Relaxed structures: Mg5Au

In Mg5Au, every Au atom was replaced by Ag, In or Pb. Each began in the structure of Mg5Au, and the atoms and the lattice relaxed within its symmetry.

Mg5Ag (R32), relaxed in PBEsol (Quantum ESPRESSO):
{"group": "R32", "cell": {"a": 5.346, "c": 14.835}, "sites": [["Ag", "3a", 0, 0, 0], ["Mg", "6c", 0, 0, 0.3353], ["Mg", "9e", 0, 0.657, 0.5]]}

Mg5In (R32), relaxed in PBEsol (Quantum ESPRESSO):
{"group": "R32", "cell": {"a": 5.488, "c": 15.415}, "sites": [["In", "3a", 0, 0, 0], ["Mg", "6c", 0, 0, 0.3329], ["Mg", "9e", 0, 0.6664, 0.5]]}

Mg5Pb (R32), relaxed in PBEsol (Quantum ESPRESSO):
{"group": "R32", "cell": {"a": 5.57, "c": 15.611}, "sites": [["Mg", "6c", 0, 0, 0.3318], ["Mg", "9e", 0, 0.6703, 0.5], ["Pb", "3a", 0, 0, 0]]}

Mg5In (R32), held on the lattice of Mg5Au, relaxed in PBEsol (Quantum ESPRESSO):
{"group": "R32", "cell": {"a": 5.298, "c": 14.643}, "sites": [["In", "3a", 0, 0, 0], ["Mg", "6c", 0, 0, 0.333], ["Mg", "9e", 0, 0.6662, 0.5]]}
